Computed properties of Cu2Bi2TiO4SeS (Cmcm)

This crystal was built from Cu2Bi2HfO4Se2 (I4/mmm) by replacing 50% of the Se by S in an ordered pattern, then replacing Hf by Ti.

Method
We optimised the atoms and lattice with plane-wave r2SCAN in VASP, keeping the symmetry. We then ran the hybrid HSE06 (VASP) on the result. For comparison we relaxed it with PBEsol (VASP) and the machine-learned potential MACE-MPA-0.

Computing times, on virtual CPUs of a shared AMD EPYC server
Method | k-points | One run
r2SCAN (VASP) | 6×6×6 | 12 min on 16 CPUs
PBEsol (VASP) | 6×6×6 | 5.2 min on 16 CPUs
HSE06 (VASP) | 3×3×3 | 58 min on 16 CPUs
MACE-MPA-0 | n/a | under 1 s on 1 CPU
One run is the wall time to compute the 22-atom cell from scratch, at fixed geometry with those k-points, plus any analysis of its bands, orbitals and charges, which differs between methods.

A machine-learned potential finds that this structure, once disturbed, distorts and gains at least 76 meV per atom. Spin-orbit coupling is left out of the properties listed below, though the crystal holds Bi. The formation energy's elemental references include the S8 molecule.

Properties
Property | r2SCAN | HSE06 | PBEsol | MACE-MPA-0
Band gap (eV) | 0.29 | 0.91 | 0.23 | n/a
Formation energy (eV/atom) | −1.327 | n/a | −1.267 | −1.228
Volume per atom (Å³) | 14.76 | n/a | 14.42 | 15.44

Stability
At 0 K, MACE-MPA-0 finds it unstable, with imaginary vibration at the zone centre (down to 147i cm⁻¹).

Structure
The crystal is orthorhombic, Cmcm (No. 63), with a = 5.269 Å, b = 23.418 Å, c = 5.264 Å. Its sites are O 16h (0.261, 0.3021, 0.011); Cu 8e (0.242, 0, 0); Se 4c (0, 0.5690, 1/4); S 4c (0, 0.0646, 3/4); Ti 4c (0, 0.2366, 3/4); Bi 4c (0, 0.3577, 1/4), 4c (0, 0.1424, 1/4). Ti has 8 O at 2.00 to 2.47 Å; Bi has 4 O at 2.27 Å.